In2Ga2STe3 (P3m1)

The starting structure is that of GaTe (P6_3/mmc), with 1/2 of the Ga replaced by In and 1/4 of the Te replaced by S in one ordered arrangement.

How was it computed?
VASP relaxed the cell in r2SCAN+D3(BJ), with PBE PAW potentials (S, Ga_d, In_d, Te), a 450 eV cutoff, Gaussian smearing of 0.02 eV. A copy was also relaxed with rev-vdW-DF2 (VASP), the machine-learned potential SevenNet-l3i5+D3(BJ) and PBEsol+D3 (GPAW).

Computing times, on virtual CPUs of a shared Intel Xeon server
Method | k-points | One run
r2SCAN+D3(BJ) (VASP) | 7×7×2 | not given
r2SCAN+D3(BJ) (GPAW) | 7×7×2 | 3.7 min on 2 CPUs
rev-vdW-DF2 (VASP) | 7×7×2 | not given
PBEsol+D3 (GPAW) | 7×7×2 | 77 s on 2 CPUs
MS2 (GPAW) | 7×7×2 | 2.4 min on 4 CPUs
PBE0 (VASP) | 4×4×1 | not given
SevenNet-l3i5+D3(BJ) | n/a | under 1 s on 1 CPU
One run is the wall time to compute the 8-atom cell from scratch, at fixed geometry with those k-points, plus any analysis of its bands, orbitals and charges, which differs between methods.

The formation energy's elemental references include the S8 molecule.

Where are the atoms?
The crystal is trigonal (P3m1). Its primitive cell in extended XYZ format, in Å:
8
Lattice="2.0421 -3.537 0 -4.0841 0 0 0 0 -16.9984" pbc="T T T"
S -2.042 -1.179 -6.909
Ga -2.042 -1.179 -13.851
Ga -2.042 -1.179 -11.424
In 0 -2.358 -5.865
In 0 -2.358 -3.081
Te -2.042 -1.179 -1.58
Te 0 -2.358 -10.178
Te 0 -2.358 -15.104

What is known of its stability?
At 0 K, SevenNet-l3i5+D3(BJ) finds no imaginary vibration in a supercell of 32 atoms.

What does the calculation predict?
Formation energy (eV/atom): r2SCAN+D3(BJ) gives −0.483, rev-vdW-DF2 gives −0.362, SevenNet-l3i5+D3(BJ) gives −0.366, PBEsol+D3 gives −0.361
Bulk modulus (GPa): SevenNet-l3i5+D3(BJ) gives 29